Crystal record: K3Au2I (P4/mmm)

This crystal was built from Cs3Au2I (P4/mmm) by replacing Cs by K.

VASP relaxed the cell in r2SCAN, with PBE PAW potentials (K_sv, I, Au), a 450 eV cutoff, Gaussian smearing of 0.1 eV. That geometry also served for the hybrid HSE06 (VASP). A copy was also relaxed with PBEsol (VASP) and the machine-learned potential SevenNet-0.

Computing times, on virtual CPUs of a shared Intel Xeon server
Method | k-points | One run
r2SCAN (VASP) | 6×6×2 | not given
r2SCAN (GPAW) | 6×6×2 | 7 min on 2 CPUs
PBEsol (VASP) | 6×6×2 | not given
rSCAN (GPAW) | 6×6×2 | 5.6 min on 2 CPUs
HSE06 (VASP) | 10×10×4 | not given
N12-SX (VASP) | 4×4×1 | not given
SevenNet-0 | n/a | under 1 s on 1 CPU
One run is the wall time to compute the 6-atom cell from scratch, at fixed geometry with those k-points, plus any analysis of its bands, orbitals and charges, which differs between methods. HSE06 (VASP) takes its exact exchange from every second k-point along each axis.

Spin-orbit coupling is left out of the properties listed below, though the crystal holds I. The formation energy's elemental references include the I2 molecule.

Property | Method and value
Band gap (eV) | r2SCAN gives 0.67, HSE06 gives 0.52, PBEsol gives 0.06
Formation energy (eV/atom) | r2SCAN gives −0.775, PBEsol gives −0.582, SevenNet-0 gives −0.711
Volume per atom (Å³) | r2SCAN gives 33.61, PBEsol gives 32.20, SevenNet-0 gives 35.45
Bulk modulus (GPa) | PBEsol gives 17, SevenNet-0 gives 15
Harmonic-mean electron mass (m_e) | r2SCAN gives 0.343
Harmonic-mean hole mass (m_e) | r2SCAN gives 0.29
Shear modulus (GPa) | PBEsol gives 8, SevenNet-0 gives 7
Debye temperature from elasticity (K) | PBEsol gives 129, SevenNet-0 gives 123
Highest TO phonon at Γ (cm⁻¹) | r2SCAN gives 140, PBEsol gives 140, SevenNet-0 gives 123

In r2SCAN the gap is indirect; the valence edge is mainly Au s; the conduction edge is mainly Au p and K s.

At 0 K, r2SCAN finds no imaginary vibration at the zone centre.

The crystal is tetragonal, P4/mmm (No. 123), with a = 4.096 Å, c = 12.022 Å. Its sites are I 1d (1/2, 1/2, 1/2); K 1a (0, 0, 0), 2g (0, 0, 0.3216); Au 2h (1/2, 1/2, 0.1512).